Relaxed structures: Ag4CuAl5

Hydrostatic pressure was applied to Ag4CuAl5. The atoms and the lattice relaxed at each pressure.

Ag4CuAl5 (P-6m2), at 1.5 GPa, relaxed in PBEsol (GPAW):
{"group": "P-6m2", "cell": {"a": 2.888, "c": 21.442}, "sites": [["Ag", "2i", "2/3", "1/3", 0.1924], ["Ag", "2i", "2/3", "1/3", 0.3976], ["Al", "1b", 0, 0, 0.5], ["Al", "2g", 0, 0, 0.0897], ["Al", "2g", 0, 0, 0.295], ["Cu", "1e", "2/3", "1/3", 0]]}

Ag4CuAl5 (P-6m2), at 3 GPa, relaxed in PBEsol (GPAW):
{"group": "P-6m2", "cell": {"a": 2.875, "c": 21.371}, "sites": [["Ag", "2i", "2/3", "1/3", 0.1924], ["Ag", "2i", "2/3", "1/3", 0.3976], ["Al", "1b", 0, 0, 0.5], ["Al", "2g", 0, 0, 0.0897], ["Al", "2g", 0, 0, 0.2951], ["Cu", "1e", "2/3", "1/3", 0]]}

Ag4CuAl5 (P-6m2), at 4.5 GPa, relaxed in PBEsol (GPAW):
{"group": "P-6m2", "cell": {"a": 2.863, "c": 21.296}, "sites": [["Ag", "2i", "2/3", "1/3", 0.1925], ["Ag", "2i", "2/3", "1/3", 0.3976], ["Al", "1b", 0, 0, 0.5], ["Al", "2g", 0, 0, 0.0898], ["Al", "2g", 0, 0, 0.2951], ["Cu", "1e", "2/3", "1/3", 0]]}
